Relaxed structures: MgCd2Se3

In MgCd2Se3, every Mg atom was replaced by Be or Zn. Each began in the structure of MgCd2Se3, and the atoms and the lattice relaxed within its symmetry.

MgCd2Se3 (Cc), relaxed in r2SCAN (our DFT code):
{"group": "Cc", "cell": {"a": 7.431, "b": 12.871, "c": 7.438, "beta": 109.5}, "sites": [["Cd", "4a", 0.0829, 0.2519, 0.0006], ["Cd", "4a", 0.0844, 0.0833, 0.5003], ["Mg", "4a", 0.0825, 0.4177, 0.4989], ["Se", "4a", 0.45, 0.416, 0.6215], ["Se", "4a", 0.4616, 0.2456, 0.122], ["Se", "4a", 0.4636, 0.0787, 0.6316]]}

MgCd2Se3 (Cc), relaxed in LDA (VASP):
{"group": "Cc", "cell": {"a": 7.315, "b": 12.664, "c": 7.328, "beta": 109.56}, "sites": [["Cd", "4a", 0.0832, 0.2517, 0.0007], ["Cd", "4a", 0.0842, 0.0831, 0.5002], ["Mg", "4a", 0.0822, 0.4172, 0.4985], ["Se", "4a", 0.4515, 0.4159, 0.6223], ["Se", "4a", 0.4613, 0.2466, 0.1231], ["Se", "4a", 0.4627, 0.0793, 0.6301]]}

BeCd2Se3 (Cc), relaxed in PBEsol (our DFT code):
{"group": "Cc", "cell": {"a": 6.998, "b": 12.316, "c": 6.93, "beta": 108.18}, "sites": [["Be", "4a", 0.0861, 0.4242, 0.5048], ["Cd", "4a", 0.08, 0.2595, 0.0006], ["Cd", "4a", 0.0879, 0.086, 0.5013], ["Se", "4a", 0.4202, 0.4149, 0.6052], ["Se", "4a", 0.4693, 0.2266, 0.1046], ["Se", "4a", 0.4814, 0.063, 0.6586]]}

BeCd2Se3 (Cc), relaxed in LDA (VASP):
{"group": "Cc", "cell": {"a": 6.938, "b": 12.207, "c": 6.873, "beta": 108.24}, "sites": [["Be", "4a", 0.0808, 0.4243, 0.4957], ["Cd", "4a", 0.0784, 0.0863, 0.4984], ["Cd", "4a", 0.0869, 0.2592, 0.9993], ["Se", "4a", 0.1851, 0.4369, 0.8416], ["Se", "4a", 0.1974, 0.2736, 0.3953], ["Se", "4a", 0.2464, 0.0849, 0.8946]]}

ZnCd2Se3 (Cc), relaxed in r2SCAN (our DFT code):
{"group": "Cc", "cell": {"a": 7.306, "b": 12.709, "c": 7.283, "beta": 109.11}, "sites": [["Cd", "4a", 0.0823, 0.2549, 0.0002], ["Cd", "4a", 0.0846, 0.0844, 0.5001], ["Se", "4a", 0.4401, 0.4154, 0.6156], ["Se", "4a", 0.4644, 0.2387, 0.1162], ["Se", "4a", 0.4693, 0.0734, 0.6415], ["Zn", "4a", 0.0843, 0.4206, 0.5015]]}

ZnCd2Se3 (Cc), relaxed in PBEsol (our DFT code):
{"group": "Cc", "cell": {"a": 7.253, "b": 12.608, "c": 7.233, "beta": 109.17}, "sites": [["Cd", "4a", 0.0821, 0.0843, 0.4999], ["Cd", "4a", 0.0844, 0.2547, 0.9998], ["Se", "4a", 0.1977, 0.4263, 0.859], ["Se", "4a", 0.2023, 0.261, 0.3835], ["Se", "4a", 0.226, 0.0845, 0.8841], ["Zn", "4a", 0.0825, 0.4205, 0.4988]]}

ZnCd2Se3 (Cc), relaxed in LDA (VASP):
{"group": "Cc", "cell": {"a": 7.183, "b": 12.486, "c": 7.163, "beta": 109.17}, "sites": [["Cd", "4a", 0.0823, 0.2547, 0.0004], ["Cd", "4a", 0.0847, 0.0844, 0.5003], ["Se", "4a", 0.4403, 0.4155, 0.6158], ["Se", "4a", 0.4645, 0.2388, 0.1164], ["Se", "4a", 0.4692, 0.0736, 0.6412], ["Zn", "4a", 0.084, 0.4206, 0.5009]]}
